Relaxed structures: CaLa2Zn

Films of CaLa2Zn were cut with (001) or (010) faces. Each has the bulk's composition, and bare surfaces. Indices refer to the conventional cell of the ordered crystal (Immm). The in-plane lattice was held at the bulk's, and all atoms relaxed.

CaLa2Zn (Immm), relaxed in r2SCAN+D3(BJ):
{"group": "Immm", "cell": {"a": 3.655, "b": 5.388, "c": 12.429}, "sites": [["Ca", "2a", 0, 0, 0], ["La", "4j", 0, 0.5, 0.2063], ["Zn", "2c", 0, 0, 0.5]]}

The (001) surface of CaLa2Zn (Immm), 12.3 Å film, relaxed in r2SCAN:
8
Lattice="5.453 0 0 0 3.6928 0 0 0 24.2394" pbc="T T F"
La 0 1.846 6.52
Zn 0 0 8.915
Ca 2.726 1.846 9.061
La 0 1.846 11.501
La 2.726 0 12.738
Ca 0 0 15.179
Zn 2.726 1.846 15.324
La 2.726 0 17.719

The (001) surface of CaLa2Zn (Immm), 12.3 Å film, relaxed in PBEsol:
8
Lattice="5.3952 0 0 0 3.6 0 0 0 24.2394" pbc="T T F"
La 0 1.8 6.615
Zn 0 0 8.999
Ca 2.698 1.8 9.104
La 0 1.8 11.549
La 2.698 0 12.69
Ca 0 0 15.136
Zn 2.698 1.8 15.24
La 2.698 0 17.624

The (001) surface of CaLa2Zn (Immm), 12.3 Å film, relaxed in r2SCAN+D3(BJ):
8
Lattice="5.3879 0 0 0 3.655 0 0 0 24.2394" pbc="T T F"
La 0 1.828 6.525
Zn 0 0 8.93
Ca 2.694 1.828 9.068
La 0 1.828 11.509
La 2.694 0 12.73
Ca 0 0 15.172
Zn 2.694 1.828 15.31
La 2.694 0 17.714

The (010) surface of CaLa2Zn (Immm), 10.8 Å film, relaxed in r2SCAN:
16
Lattice="12.523 0 0 0 3.6928 0 0 0 21.0918" pbc="T T F"
La 2.324 0 6.196
La 10.199 0 6.196
Ca 6.261 1.846 6.504
Zn 0 1.846 7.031
La 3.58 1.846 9.013
La 8.943 1.846 9.013
Zn 6.261 0 9.072
Ca 0 0 9.453
Ca 6.261 1.846 11.639
Zn 0 1.846 12.02
La 2.682 0 12.079
La 9.841 0 12.079
Zn 6.261 0 14.061
Ca 0 0 14.588
La 3.938 1.846 14.896
La 8.585 1.846 14.896

The (010) surface of CaLa2Zn (Immm), 10.8 Å film, relaxed in PBEsol:
16
Lattice="12.2632 0 0 0 3.6 0 0 0 21.0918" pbc="T T F"
La 2.354 0 6.283
La 9.909 0 6.283
Ca 6.132 1.8 6.523
Zn 0 1.8 7.068
La 3.489 1.8 9.044
La 8.774 1.8 9.044
Zn 6.132 0 9.06
Ca 0 0 9.468
Ca 6.132 1.8 11.624
La 2.643 0 12.048
La 9.62 0 12.048
Zn 0 1.8 12.031
Zn 6.132 0 14.024
Ca 0 0 14.569
La 3.777 1.8 14.809
La 8.486 1.8 14.809

The (010) surface of CaLa2Zn (Immm), 10.8 Å film, relaxed in r2SCAN+D3(BJ):
16
Lattice="12.4286 0 0 0 3.655 0 0 0 21.0918" pbc="T T F"
La 2.326 0 6.208
La 10.103 0 6.208
Ca 6.214 1.828 6.512
Zn 0 1.828 7.056
La 3.547 1.828 9.019
La 8.882 1.828 9.019
Zn 6.214 0 9.078
Ca 0 0 9.467
Ca 6.214 1.828 11.625
Zn 0 1.828 12.014
La 2.668 0 12.073
La 9.761 0 12.073
Zn 6.214 0 14.036
Ca 0 0 14.58
La 3.888 1.828 14.884
La 8.54 1.828 14.884
